Orthorhombic BaYCr3O7 from first principles

The starting structure is that of SrYAl3O7 (Cmm2), with Al replaced by Cr, and Sr replaced by Ba.

VASP relaxed the atoms and the lattice in PBE+U, with PBE PAW potentials (O, Cr_pv, Y_sv, Ba_sv_GW), a 520 eV cutoff, Gaussian smearing of 0.05 eV, U = 3.7 eV on Cr d and 3×3×4 k-points along the computed cell's own vectors. r2SCAN was run once at that geometry, with no U, from the same starting spins. Its potential for Cr has the 3p shell in the core. The spins are collinear and spin–orbit coupling is left out, so no moment has an orbital part. An atom's moment is the part within a sphere round it, so the atoms' moments needn't add up to the cell's. In a test, such moments on V to Ni lay typically 0.2 to 0.4 μB from measured ordered moments. In a test, a search of spin orders like the one below ended with antiparallel spins for three in four known antiferromagnets, and with parallel ones for seven in eight ferromagnets.

Computing times, on virtual CPUs of a shared Intel Xeon server
Method | k-points | Work | Runs | Total CPU time
PBE+U (VASP) | 3×3×4 | 1 cell of 24 atoms, relaxed | 6 | 4.7 h
r2SCAN (VASP) | 3×3×4 | 1 cell of 24 atoms, fixed geometry | 1 | 87 min
A total includes any relaxation, mostly from another method's geometry, and further runs for band edges, spin states, other properties or references, whose cells and meshes can differ.

A machine-learned potential finds that the relaxed structure, once disturbed, distorts and gains about 120 meV per atom or more. The PBE+U formation energy is against the pure elements, each relaxed by the same method but with no U on Cr. It includes the fitted corrections of Wang et al. (2021) that the Materials Project uses: −0.687 eV for each O and −1.999 eV for each Cr. In a test on known compounds, such values lay typically 0.05 eV per atom from measured enthalpies, and over 0.18 in one case of ten. It doesn't show whether the crystal is stable against other compounds.

The crystal is orthorhombic (Cmm2). Its 24-atom cell in extended XYZ format, in Å:
24
Lattice="5.4585 -5.7583 0 5.4585 5.7583 0 0 0 5.6178" pbc="T T T"
O 0 0 0.703
O 5.458 0 4.226
O 6.915 -2.253 4.459
O 8.442 1.391 1.338
O 4.002 2.253 4.459
O 2.475 -1.391 1.338
O 2.475 1.391 1.338
O 6.915 2.253 4.459
O 8.442 -1.391 1.338
O 4.002 -2.253 4.459
O 5.458 -1.402 1.701
O 9.162 0 3.902
O 5.458 1.402 1.701
O 1.755 0 3.902
Cr 5.458 -1.508 5.443
Cr 9.125 0 0.135
Cr 5.458 1.508 5.443
Cr 1.792 0 0.135
Cr 2.729 2.879 0.113
Cr 2.729 -2.879 0.113
Y 7.212 0 2.722
Y 3.705 0 2.722
Ba 5.458 -3.875 2.824
Ba 5.458 3.875 2.824

Spin moments in μB, in the same order of atoms:
PBE+U: −0.06 0.00 −0.04 −0.02 −0.04 −0.02 −0.02 −0.04 −0.02 −0.04 −0.02 −0.02 −0.02 −0.02 2.83 2.90 2.83 2.90 2.96 2.96 0.04 0.04 0.00 0.00
r2SCAN: −0.03 0.03 −0.01 0.01 −0.01 0.01 0.01 −0.01 0.01 −0.01 0.02 0.01 0.02 0.01 2.72 2.79 2.72 2.79 2.91 2.91 0.05 0.05 0.00 0.00

Property | Method and value
Net spin moment of the 24-atom cell | PBE+U gives 18.00 μB, r2SCAN gives 18.00 μB
Formation energy | PBE+U gives −2.539 eV/atom
Volume | PBE+U gives 14.71 Å³ per atom

In PBE+U the state given has parallel spins, and a gap at the computed k-points. Its spins started with sizes of 4 μB on Cr. The crystal was first relaxed from a start with parallel spins, and two other patterns of signs were then tried at that geometry. The first state is the one given. The nearest other had antiparallel spins that cancel, and lay 56 meV per atom of Cr above it. An order that wasn't tried may lie lower. The relaxation kept the symmetry of the atoms and their starting spins. Any distortions of under 0.02 Å were then averaged out.